Relaxed structures: BaNb7O9

In BaNb7O9, one Nb atom in 14 (site 3 of 3) was replaced by V, Zr or Bi. All runs used one cell of 34 atoms, in which the atoms and the lattice relaxed.

BaNb7O9 (P4/mmm), relaxed in HSE12s:
{"group": "P4/mmm", "cell": {"a": 4.167, "c": 12.368}, "sites": [["Ba", "1a", 0, 0, 0], ["Nb", "1d", 0.5, 0.5, 0.5], ["Nb", "2h", 0.5, 0.5, 0.1688], ["Nb", "4i", 0, 0.5, 0.3287], ["O", "1c", 0.5, 0.5, 0], ["O", "2e", 0, 0.5, 0.5], ["O", "2g", 0, 0, 0.3344], ["O", "4i", 0, 0.5, 0.1614]]}

V substituting for Nb (site 3 of 3) in BaNb7O9 (P4/mmm), 1 in 14, relaxed in r2SCAN:
34
Lattice="-4.1818 4.1826 0 -4.1818 -4.1826 0 0 -4.1826 12.4037" pbc="T T T"
Ba -4.182 -4.188 0.022
O -6.253 -2.091 0.015
O -2.111 -2.091 0.015
Ba -4.182 0.006 0.022
O -6.273 0 2.001
O -2.091 0 2.001
O -4.182 2.091 1.996
Nb -6.251 -2.091 2.116
O -4.182 -2.091 2.084
Nb -2.113 -2.091 2.116
O -4.182 -4.135 4.142
V -4.182 -2.091 4.076
Nb -6.273 0 4.081
O -4.182 -0.048 4.142
Nb -2.091 0 4.081
Nb -4.182 2.091 4.079
O -4.182 -2.091 6.133
Nb -6.253 -2.091 6.161
Nb -2.111 -2.091 6.161
O -6.273 0 6.196
O -2.091 0 6.196
O -4.182 2.091 6.198
O -4.182 -4.182 8.239
O -4.182 0 8.239
Nb -4.182 -6.274 8.322
Nb -6.273 -4.183 8.322
Nb -2.091 -4.183 8.322
Nb -4.182 -2.091 8.302
Nb -6.275 -2.091 10.32
Nb -2.089 -2.091 10.32
O -4.182 -6.274 10.413
O -6.273 -4.183 10.411
O -2.091 -4.183 10.411
O -4.182 -2.091 10.401

V substituting for Nb (site 3 of 3) in BaNb7O9 (P4/mmm), 1 in 14, relaxed in PBEsol:
34
Lattice="-4.156 4.1559 0 -4.156 -4.1559 0 0 -4.1559 12.3234" pbc="T T T"
Ba -4.156 -4.161 0.02
O -6.213 -2.078 0.014
O -2.099 -2.078 0.014
Ba -4.156 0.005 0.02
O -6.234 0 1.98
O -2.078 0 1.98
O -4.156 2.078 1.974
Nb -6.212 -2.078 2.089
O -4.156 -2.078 2.067
Nb -2.1 -2.078 2.089
O -4.156 -4.109 4.111
V -4.156 -2.078 4.058
Nb -6.234 0 4.054
O -4.156 -0.047 4.111
Nb -2.078 0 4.054
Nb -4.156 2.078 4.052
Nb -6.217 -2.078 6.125
O -4.156 -2.078 6.095
Nb -2.095 -2.078 6.125
O -6.234 0 6.157
O -2.078 0 6.157
O -4.156 2.078 6.158
O -4.156 -4.156 8.192
Nb -4.156 -2.078 8.243
O -4.156 0 8.192
Nb -4.156 -6.234 8.265
Nb -6.234 -4.156 8.267
Nb -2.078 -4.156 8.267
Nb -6.236 -2.078 10.265
O -4.156 -2.078 10.338
Nb -2.076 -2.078 10.265
O -4.156 -6.234 10.352
O -6.234 -4.156 10.351
O -2.078 -4.156 10.351

V substituting for Nb (site 3 of 3) in BaNb7O9 (P4/mmm), 1 in 14, relaxed in HSE06:
34
Lattice="-4.1601 4.1621 0 -4.1601 -4.1621 0 0 -4.1621 12.3612" pbc="T T T"
O -6.221 -2.081 0.015
O -2.099 -2.081 0.015
Ba -4.16 0.007 0.023
Ba 0 -0.007 0.023
O -6.24 0 2.002
O -2.08 0 2.002
O -4.16 2.081 2
Nb -6.218 -2.081 2.12
O -4.16 -2.081 2.085
Nb -2.102 -2.081 2.12
O -4.16 -4.12 4.127
V -4.16 -2.081 4.06
Nb -6.24 0 4.069
O -4.16 -0.043 4.127
Nb -2.08 0 4.069
Nb -4.16 2.081 4.067
Nb -6.219 -2.081 6.137
O -4.16 -2.081 6.117
Nb -2.101 -2.081 6.137
O -6.24 0 6.174
O -2.08 0 6.174
O -4.16 2.081 6.177
O -4.16 -4.161 8.209
O -4.16 -0.001 8.209
Nb -4.16 -6.243 8.293
Nb -6.24 -4.162 8.29
Nb -2.08 -4.162 8.29
Nb -4.16 -2.081 8.278
Nb -6.243 -2.081 10.275
Nb -2.077 -2.081 10.275
O -4.16 -6.243 10.368
O -6.24 -4.162 10.367
O -2.08 -4.162 10.367
O -4.16 -2.081 10.358

V substituting for Nb (site 3 of 3) in BaNb7O9 (P4/mmm), 1 in 14, relaxed in HSE12s:
34
Lattice="-4.1475 4.1507 0 -4.1475 -4.1507 0 0 -4.1507 12.3174" pbc="T T T"
O -6.204 -2.075 0.016
O -2.091 -2.075 0.016
Ba -4.147 0.008 0.024
Ba 0 -0.008 0.024
O -6.221 0 1.993
O -2.074 0 1.993
O -4.147 2.075 1.992
Nb -6.197 -2.075 2.11
O -4.147 -2.075 2.07
Nb -2.098 -2.075 2.11
V -4.147 -2.075 4.047
O -4.147 -4.11 4.109
Nb -6.221 0 4.054
O -4.147 -0.041 4.109
Nb -2.074 0 4.054
Nb -4.147 2.075 4.052
Nb -6.199 -2.075 6.112
O -4.147 -2.075 6.099
Nb -2.096 -2.075 6.112
O -6.221 0 6.152
O -2.074 0 6.152
O -4.147 2.075 6.154
O -4.147 -4.15 8.183
Nb -4.147 -2.075 8.249
O -4.147 -0.001 8.183
Nb -4.147 -6.226 8.263
Nb -6.221 -4.151 8.261
Nb -2.074 -4.151 8.261
Nb -6.224 -2.075 10.243
Nb -2.071 -2.075 10.243
O -4.147 -6.226 10.333
O -6.221 -4.151 10.332
O -2.074 -4.151 10.332
O -4.147 -2.075 10.324

Zr substituting for Nb (site 3 of 3) in BaNb7O9 (P4/mmm), 1 in 14, relaxed in r2SCAN:
34
Lattice="-4.2081 4.2134 0 -4.2081 -4.2134 0 0 -4.2134 12.4838" pbc="T T T"
O -4.208 -2.107 1.963
O -6.312 0 1.995
O -2.104 0 1.995
O -4.208 2.107 1.985
Nb -6.316 -2.107 2.079
Nb -2.1 -2.107 2.079
Zr -4.208 -2.107 4.128
Nb -6.312 0 4.09
Nb -2.104 0 4.09
Nb -4.208 2.107 4.071
O -4.208 -4.254 4.184
O -4.208 0.041 4.184
O -6.312 -4.213 6.247
O -2.104 -4.213 6.247
O 0 -2.107 6.242
Nb -6.328 -2.107 6.29
O -4.208 -2.107 6.301
Nb -2.088 -2.107 6.29
O -4.208 -4.214 8.331
O -4.208 0.001 8.331
Nb -4.208 -6.32 8.375
Nb -6.312 -4.213 8.381
Nb -2.104 -4.213 8.381
Nb -4.208 -2.107 8.389
Nb -6.309 -2.107 10.384
Nb -2.107 -2.107 10.384
O -4.208 -6.32 10.464
O -6.312 -4.213 10.469
O -2.104 -4.213 10.469
O -4.208 -2.107 10.481
Ba -4.208 -8.417 12.482
Ba -4.208 -4.223 12.482
O -6.31 -2.107 12.465
O -2.107 -2.107 12.465

Zr substituting for Nb (site 3 of 3) in BaNb7O9 (P4/mmm), 1 in 14, relaxed in PBEsol:
34
Lattice="-4.18 4.1881 0 -4.18 -4.1881 0 0 -4.1881 12.3997" pbc="T T T"
Ba -4.18 -4.179 -0.001
Ba -4.18 -0.009 -0.001
O -4.18 -2.094 1.94
O -6.27 0 1.978
O -2.09 0 1.978
O -4.18 2.094 1.97
Nb -6.273 -2.094 2.053
Nb -2.087 -2.094 2.053
Nb -4.18 2.094 4.049
Zr -4.18 -2.094 4.098
Nb -6.27 0 4.068
Nb -2.09 0 4.068
O -4.18 -4.228 4.152
O -4.18 0.04 4.152
O -6.27 -4.188 6.205
O -2.09 -4.188 6.205
Nb -6.282 -2.094 6.239
Nb -2.078 -2.094 6.239
O 0 -2.094 6.2
O -4.18 -2.094 6.26
Nb -4.18 -6.282 8.318
Nb -6.27 -4.188 8.324
O -4.18 -4.189 8.274
Nb -2.09 -4.188 8.324
Nb -4.18 -2.094 8.335
O -4.18 0.001 8.274
Nb -6.268 -2.094 10.325
Nb -2.092 -2.094 10.325
O -4.18 -6.282 10.399
O -6.27 -4.188 10.405
O -2.09 -4.188 10.405
O -4.18 -2.094 10.418
O -6.266 -2.094 12.383
O -2.094 -2.094 12.383

Zr substituting for Nb (site 3 of 3) in BaNb7O9 (P4/mmm), 1 in 14, relaxed in HSE06:
34
Lattice="-4.1877 4.1913 0 -4.1877 -4.1913 0 0 -4.1913 12.4447" pbc="T T T"
Ba -4.188 -4.179 0.003
Ba -4.188 -0.012 0.003
O -4.188 -2.096 1.964
O -6.282 0 1.997
O -2.094 0 1.997
O -4.188 2.096 1.987
Nb -6.288 -2.096 2.082
Nb -2.088 -2.096 2.082
Zr -4.188 -2.096 4.116
Nb -6.282 0 4.076
Nb -2.094 0 4.076
Nb -4.188 2.096 4.058
O -4.188 -4.232 4.174
O -4.188 0.04 4.174
O -6.282 -4.191 6.228
O -2.094 -4.191 6.228
O 0 -2.096 6.224
Nb -6.299 -2.096 6.272
O -4.188 -2.096 6.281
Nb -2.076 -2.096 6.272
Nb -4.188 -6.287 8.347
O -4.188 -4.192 8.302
O -4.188 0.001 8.302
Nb -6.282 -4.191 8.353
Nb -2.094 -4.191 8.353
Nb -4.188 -2.096 8.359
Nb -6.278 -2.096 10.343
Nb -2.097 -2.096 10.343
O -4.188 -6.287 10.422
O -6.282 -4.191 10.428
O -2.094 -4.191 10.428
O -4.188 -2.096 10.438
O -6.279 -2.096 12.425
O -2.096 -2.096 12.425

Zr substituting for Nb (site 3 of 3) in BaNb7O9 (P4/mmm), 1 in 14, relaxed in HSE12s:
34
Lattice="-4.1758 4.1791 0 -4.1758 -4.1791 0 0 -4.1791 12.4046" pbc="T T T"
Ba -4.176 -4.167 0.002
Ba -4.176 -0.012 0.002
O -4.176 -2.09 1.957
O -6.264 0 1.989
O -2.088 0 1.989
O -4.176 2.09 1.979
Nb -6.271 -2.09 2.07
Nb -2.081 -2.09 2.07
Nb -4.176 2.09 4.047
Zr -4.176 -2.09 4.103
Nb -6.264 0 4.063
Nb -2.088 0 4.063
O -4.176 -4.219 4.158
O -4.176 0.04 4.158
O -6.264 -4.179 6.208
O -2.088 -4.179 6.208
O 0 -2.09 6.204
Nb -6.281 -2.09 6.251
O -4.176 -2.09 6.261
Nb -2.071 -2.09 6.251
Nb -4.176 -6.269 8.32
Nb -6.264 -4.179 8.327
O -4.176 -4.18 8.278
Nb -2.088 -4.179 8.327
Nb -4.176 -2.09 8.333
O -4.176 0.001 8.278
Nb -6.261 -2.09 10.313
Nb -2.091 -2.09 10.313
O -4.176 -6.269 10.39
O -6.264 -4.179 10.396
O -2.088 -4.179 10.396
O -4.176 -2.09 10.406
O -6.261 -2.09 12.385
O -2.091 -2.09 12.385

Bi substituting for Nb (site 3 of 3) in BaNb7O9 (P4/mmm), 1 in 14, relaxed in r2SCAN:
34
Lattice="-4.1736 4.276 0 -4.1736 -4.276 0 0 -4.276 12.5737" pbc="T T T"
O -4.174 -2.138 1.686
Nb -6.242 -2.138 2.038
Nb -2.105 -2.138 2.038
O -6.26 0 1.999
O -2.087 0 1.999
O -4.174 2.138 2.007
Bi -4.174 -2.138 4.075
Nb -6.26 0 4.118
Nb -2.087 0 4.118
Nb -4.174 2.138 4.064
O -4.174 -4.458 4.3
O -4.174 0.182 4.3
O -4.174 -6.414 6.304
O -6.26 -4.276 6.307
O -2.087 -4.276 6.307
Nb -6.264 -2.138 6.368
Nb -2.083 -2.138 6.368
O -4.174 -2.138 6.484
Nb -4.174 -6.414 8.417
O -4.174 -4.276 8.425
O -4.174 0 8.425
Nb -6.26 -4.276 8.452
Nb -2.087 -4.276 8.452
Nb -4.174 -2.138 8.515
O -4.174 -6.414 10.536
O -6.26 -4.276 10.545
O -2.087 -4.276 10.545
Nb -6.258 -2.138 10.46
Nb -2.09 -2.138 10.46
O -4.174 -2.138 10.59
Ba -4.174 -4.251 12.538
Ba -4.174 -0.025 12.538
O -6.167 -2.138 12.56
O -2.18 -2.138 12.56

Bi substituting for Nb (site 3 of 3) in BaNb7O9 (P4/mmm), 1 in 14, relaxed in PBEsol:
34
Lattice="-4.1471 4.248 0 -4.1471 -4.248 0 0 -4.248 12.4984" pbc="T T T"
O -4.147 -2.124 1.634
Nb -6.199 -2.124 2.011
Nb -2.095 -2.124 2.011
O -6.221 0 1.99
O -2.074 0 1.99
O -4.147 2.124 1.99
Bi -4.147 -2.124 4.036
Nb -4.147 2.124 4.035
Nb -6.221 0 4.113
Nb -2.074 0 4.113
O -4.147 -4.432 4.302
O -4.147 0.184 4.302
O -4.147 -6.372 6.264
O -6.221 -4.248 6.272
O -2.074 -4.248 6.272
Nb -6.22 -2.124 6.318
Nb -2.075 -2.124 6.318
O -4.147 -2.124 6.441
Nb -4.147 -6.372 8.361
Nb -6.221 -4.248 8.401
O -4.147 -4.248 8.374
Nb -2.074 -4.248 8.401
O -4.147 0 8.374
Nb -4.147 -2.124 8.462
Nb -6.221 -2.124 10.408
Nb -2.073 -2.124 10.408
O -4.147 -6.372 10.477
O -6.221 -4.248 10.487
O -2.074 -4.248 10.487
O -4.147 -2.124 10.527
Ba -4.147 -4.217 12.462
O -6.116 -2.124 12.481
O -2.178 -2.124 12.481
Ba -4.147 -0.031 12.462

Bi substituting for Nb (site 3 of 3) in BaNb7O9 (P4/mmm), 1 in 14, relaxed in HSE06:
34
Lattice="-4.1529 4.2529 0 -4.1529 -4.2529 0 0 -4.2529 12.5332" pbc="T T T"
O -4.153 -2.126 1.7
Nb -6.215 -2.126 2.043
Nb -2.091 -2.126 2.043
O -6.229 0 1.999
O -2.076 0 1.999
O -4.153 2.126 2.012
Bi -4.153 -2.126 4.066
Nb -6.229 0 4.094
Nb -2.076 0 4.094
Nb -4.153 2.126 4.061
O -4.153 -4.426 4.277
O -4.153 0.173 4.277
O -4.153 -6.379 6.288
O -6.229 -4.253 6.289
O -2.076 -4.253 6.289
Nb -6.232 -2.126 6.354
Nb -2.074 -2.126 6.354
O -4.153 -2.126 6.456
Nb -4.153 -6.379 8.387
Nb -6.229 -4.253 8.424
O -4.153 -4.253 8.396
Nb -2.076 -4.253 8.424
O -4.153 0 8.396
Nb -4.153 -2.126 8.485
Nb -6.226 -2.126 10.417
Nb -2.08 -2.126 10.417
O -4.153 -6.379 10.493
O -6.229 -4.253 10.504
O -2.076 -4.253 10.504
O -4.153 -2.126 10.548
Ba -4.153 -4.228 12.499
O -6.135 -2.126 12.522
O -2.17 -2.126 12.522
Ba -4.153 -0.025 12.499

Bi substituting for Nb (site 3 of 3) in BaNb7O9 (P4/mmm), 1 in 14, relaxed in HSE12s:
34
Lattice="-4.1417 4.2408 0 -4.1417 -4.2408 0 0 -4.2408 12.4879" pbc="T T T"
O -4.142 -2.12 1.699
Nb -6.199 -2.12 2.035
Nb -2.085 -2.12 2.035
O -6.213 0 1.991
O -2.071 0 1.991
O -4.142 2.12 2.009
Bi -4.142 -2.12 4.052
Nb -6.213 0 4.079
Nb -2.071 0 4.079
Nb -4.142 2.12 4.056
O -4.142 -4.41 4.249
O -4.142 0.169 4.249
O -4.142 -6.361 6.264
O -6.213 -4.241 6.265
O -2.071 -4.241 6.265
Nb -6.214 -2.12 6.328
Nb -2.07 -2.12 6.328
O -4.142 -2.12 6.43
Nb -4.142 -6.361 8.358
Nb -6.213 -4.241 8.395
O -4.142 -4.241 8.366
Nb -2.071 -4.241 8.395
O -4.142 0 8.366
Nb -4.142 -2.12 8.456
Nb -6.209 -2.12 10.383
Nb -2.074 -2.12 10.383
O -4.142 -6.361 10.457
O -6.213 -4.241 10.468
O -2.071 -4.241 10.468
O -4.142 -2.12 10.51
Ba -4.142 -4.216 12.453
O -6.119 -2.12 12.478
O -2.165 -2.12 12.478
Ba -4.142 -0.024 12.453
